Crystal record: PbSi5Ge6 (Cm)

PbSi5Ge6 was derived from SnSi5Ge6 (Cm; itself made from SiGe by substitution) by replacing Sn by Pb.

How was it computed?
Structure relaxed by PBEsol in the program GPAW. Also run on that structure: r2SCAN (VASP). Relaxed separately: the machine-learned potential PET-OMAD-S.

Computing times, on virtual CPUs of a shared server
Method | k-points | One run
PBEsol (GPAW) | 8×8×8 | 13 min on 8 CPUs
r2SCAN (VASP) | 8×8×8 | not given
PET-OMAD-S | n/a | under 1 s on 1 CPU
One run is the wall time to compute the 12-atom cell from scratch, at fixed geometry with those k-points, plus any analysis of its bands, orbitals and charges, which differs between methods.

Spin-orbit coupling is left out of the properties listed below, though the crystal holds Pb.

Where are the atoms?
The crystal is monoclinic (Cm). Its primitive cell in POSCAR format:
PbSi5Ge6
1.0
-4.0012 0 0
2.0006 -6.6448 -0.0057
2.0006 -1.7964 10.2819
Si Ge Pb
5 6 1
Direct
0.0013 0.0094 0.9931
0.6663 0.9925 0.34
0.0019 0.4947 0.5092
0.332 0.9978 0.6663
0.664 0.5031 0.8248
0.5165 0.9116 0.1213
0.163 0.8648 0.4612
0.4979 0.3699 0.626
0.8315 0.8736 0.7894
0.1561 0.3742 0.938
0.8352 0.3553 0.3151
0.3343 0.5032 0.1654

Si has 4 Ge at 2.37 to 2.45 Å.

What does the calculation predict?
Property | PBEsol | PET-OMAD-S | r2SCAN
Band gap (eV) | 0.00 | n/a | 0.28
Formation energy (eV/atom) | 0.098 | 0.089 | n/a
Volume per atom (Å³) | 22.78 | 22.62 | n/a
Bulk modulus (GPa) | n/a | 68 | n/a

It has no band gap in PBEsol. The tight-binding model GFN1-xTB has no result, as it failed a test of convergence.

What is known of its stability?
At 0 K, PET-OMAD-S finds no imaginary vibration in a supercell of 48 atoms. In PBEsol it is unstable against its elements.